Crystal record: HfTaNbC3 (Imm2)

The starting structure is that of TaC (Fm-3m), with 1/3 of the Ta replaced by Hf and 1/3 of the Ta replaced by Nb in one ordered arrangement.

Structure relaxed by PBEsol in the program VASP. Relaxed separately: the machine-learned potential PET-MAD-S 1.6.

Computing times, on virtual CPUs of a shared server
Method | k-points | One run
PBEsol (VASP) | 11×11×11 | 4.2 min on 1 CPU
r2SCAN (VASP) | 11×11×11 | 4.5 min on 4 CPUs
PET-MAD-S 1.6 | n/a | under 1 s on 1 CPU
One run is the wall time to compute the 6-atom cell from scratch, at fixed geometry with those k-points, plus any analysis of its bands, orbitals and charges, which differs between methods.

The density of states is a broadened average over interpolated bands, and can be 20% or more from the value at the Fermi level itself. The formation energy's elemental references include diamond-cubic C. The k-mesh alone can make changes of about 3% in the density of states, so its trend here is hardly resolved.

data_HfTaNbC3
_symmetry_space_group_name_H-M 'Imm2'
_symmetry_Int_Tables_number 44
_cell_length_a 3.176
_cell_length_b 4.495
_cell_length_c 9.531
_cell_angle_alpha 90
_cell_angle_beta 90
_cell_angle_gamma 90
loop_
_atom_site_label
_atom_site_fract_x
_atom_site_fract_y
_atom_site_fract_z
C1 0.5 0 0.4982
C2 0 0.5 0.3313
C3 0.5 0 0.1702
Nb1 0 0 0.6654
Hf1 0 0 0.0003
Ta1 0 0 0.3346

Method | Formation energy (eV/atom) | Bulk modulus (GPa) | Density of states within 0.4 eV of E_F (states/eV per atom)
PBEsol | −0.805 | n/a | 0.29
PET-MAD-S 1.6 | −0.872 | 257 | n/a

At 0 K, PET-MAD-S 1.6 finds no imaginary vibration in a supercell of 24 atoms.